Tl2Ga2S3Se (Pm)

Tl2Ga2S3Se was built from In2Ga2S3Se (Pm; itself made from InS by substitution) by replacing In by Tl.

Method
GPAW relaxed the cell in PBE, with GPAW's PBE PAW data sets, plane waves to 550 eV, Gaussian smearing of 0.1 eV. That geometry also served for the hybrid HSE06@PBE (GPAW). A copy was also relaxed with the machine-learned potential PET-MAD-S 1.6.

Computing times, on virtual CPUs of a shared server
Method | k-points | One run
PBE (GPAW) | 8×10×4 | 2.2 min on 8 CPUs
HSE06@PBE (GPAW) | 4×5×2 | 4.1 min on 2 CPUs
PET-MAD-S 1.6 | n/a | under 1 s on 1 CPU
One run is the wall time to compute the 8-atom cell from scratch, at fixed geometry with those k-points, plus any analysis of its bands, orbitals and charges, which differs between methods.

The HSE06@PBE k-mesh misses a band edge, which was reached by a step of 0.25 eV along the PBE bands. Spin-orbit coupling is left out of the properties listed below, though the crystal holds Tl. The formation energy's elemental references include the S8 molecule. In PBE, the conduction edge lies off the points of symmetry and was only roughly located, which at times puts the electron mass 10% or more off.

Structure
The crystal is monoclinic, Pm (No. 6), with a = 4.966 Å, b = 3.928 Å, c = 10.366 Å, β = 90.7°. Its sites are S 1b (0.402, 1/2, 0.8347), 1a (0.057, 0, 0.3530), 1a (0.899, 0, 0.6644); Ga 1b (0.622, 1/2, 0.6342), 1a (0.126, 0, 0.8660); Se 1b (0.548, 1/2, 0.1441); Tl 1b (0.411, 1/2, 0.3951), 1a (0.934, 0, 0.1085).

Properties
Band gap (eV): PBE gives 1.03, HSE06@PBE gives 1.66
Formation energy (eV/atom): PBE gives −0.343, PET-MAD-S 1.6 gives −0.450
Volume per atom (Å³): PBE gives 25.28, PET-MAD-S 1.6 gives 24.25
Bulk modulus (GPa): PET-MAD-S 1.6 gives 27
Harmonic-mean electron mass (m_e): PBE gives 0.375

In PBE the gap is indirect; the valence edge is mainly S p and Se p.

Stability
At 0 K, PET-MAD-S 1.6 finds no imaginary vibration in a supercell of 64 atoms.